Computed properties of W2Mo5N7 (P-6m2)

W2Mo5N7 was derived from W2Mo5P7 (P-6m2; itself made from MoP by substitution) by replacing P by N.

Method
PBE: plane-wave DFT (Quantum ESPRESSO), gave the structure
PET-OMat-S: machine-learned potential, relaxed for itself
PBEsol: plane-wave DFT (VASP), relaxed for itself

Computing times, on virtual CPUs of a shared server
Method | k-points | One run
PBE (Quantum ESPRESSO) | 14×14×2 | 3.4 min on 16 CPUs
PBEsol (VASP) | 14×14×2 | not given
TPSS (VASP) | 14×14×2 | not given
PET-OMat-S | n/a | under 1 s on 1 CPU
One run is the wall time to compute the 14-atom cell from scratch, at fixed geometry with those k-points, plus any analysis of its bands, orbitals and charges, which differs between methods.

The density of states is a broadened average over interpolated bands, and can be 20% or more from the value at the Fermi level itself.

Structure
{"space_group": "P-6m2 (No. 187)", "abc_angstrom": [2.874, 2.874, 20.06], "angles": [90, 90, 120], "sites": [["N", "2g", 0, 0, 0.0706], ["N", "2g", 0, 0, 0.2126], ["N", "2g", 0, 0, 0.3591], ["N", "1b", 0, 0, 0.5], ["Mo", "2i", 0.6667, 0.3333, 0.142], ["Mo", "1e", 0.6667, 0.3333, 0], ["Mo", "2i", 0.6667, 0.3333, 0.2839], ["W", "2i", 0.6667, 0.3333, 0.4278]]}

Stability
At 0 K, PET-OMat-S finds no imaginary vibration in a supercell of 56 atoms.

Properties
Method | Formation energy (eV/atom) | Volume per atom (Å³) | Bulk modulus (GPa) | Density of states within 0.4 eV of E_F (states/eV per atom)
PBE | −0.269 | 10.25 | n/a | 0.56
PET-OMat-S | −0.353 | 10.24 | 346 | n/a
PBEsol | −0.477 | 9.98 | n/a | 0.53

It has no band gap in PBE, and the states at the Fermi level are mainly Mo d.